Computed properties of Ca2CoCuO4 (Cmmm)

This crystal was modelled from CaCuO2 (Cmmm) by replacing 50% of the Cu by Co in an ordered pattern.

How was it computed?
We optimised the atoms and lattice with plane-wave r2SCAN in our DFT code, keeping the symmetry. We then ran PBEsol+SOC (VASP) on the result. For comparison we relaxed it with PBEsol (our DFT code).

Computing times, on virtual CPUs of a shared AMD EPYC server
Method | k-points | One run
r2SCAN (our DFT code) | 7×7×12 | 2 min on 1 CPU
r2SCAN (VASP) | 7×7×12 | not given
PBEsol (our DFT code) | 7×7×12 | 68 s on 1 CPU
PBEsol+SOC (VASP) | 7×7×12 | not given
SCAN+rVV10 (VASP) | 7×7×12 | not given
r2SCAN+rVV10 (our DFT code) | 7×7×12 | 71 s on 1 CPU
HSE06 (VASP) | 4×4×7 | not given
One run is the wall time to compute the 8-atom cell from scratch, at fixed geometry with those k-points, plus any analysis of its bands, orbitals and charges, which differs between methods.

A machine-learned potential finds that this structure, once disturbed, distorts and gains at least 17 meV per atom. r2SCAN often misses the gap of magnetic compounds like this one. The density of states is a broadened average over interpolated bands, and can be 20% or more from the value at the Fermi level itself. Bulk Ca2CoCuO4 was computed with parallel spins. At its relaxed geometry under PBEsol, the lower of two antiparallel starts ends within 15 meV per magnetic atom, so the true order is left open. A review of the runs doubts the formation energy and spin moment per atom from SCAN+rVV10 (VASP), as the run may have ended in a false, metastable or unconverged electronic or spin state.

Where are the atoms?
The crystal is orthorhombic (Cmmm). Its primitive cell in extended XYZ format, in Å:
8
Lattice="3.2107 -4.7169 0 3.2107 4.7169 0 0 0 3.1407" pbc="T T T"
O 1.327 0 0
O 5.094 0 0
O 3.211 -1.908 1.57
O 3.211 1.908 1.57
Ca 1.605 2.358 0
Ca 1.605 -2.358 0
Co 3.211 0 1.57
Cu 0 0 1.57

What does the calculation predict?
Property | Method and value
Formation energy (eV/atom) | PBEsol gives −1.745
Spin moment per atom (μB) | PBEsol gives 0.30, PBEsol+SOC gives 0.29
Volume per atom (Å³) | PBEsol gives 11.66
Density of states within 0.4 eV of E_F (states/eV per atom) | PBEsol gives 0.52, PBEsol+SOC gives 0.51

SCAN+rVV10 in the program VASP disagrees on the density of states within 0.4 eV of E_F, giving 0.36 states/eV per atom. The hybrid HSE06 in our DFT code has no result, as its electronic state failed the program's own checks. The hybrid HISS in our DFT code has no result, as its electronic state failed the program's own checks.

What is known of its stability?
At 0 K, PBEsol finds it unstable, with imaginary vibration at the zone centre (down to 101i cm⁻¹).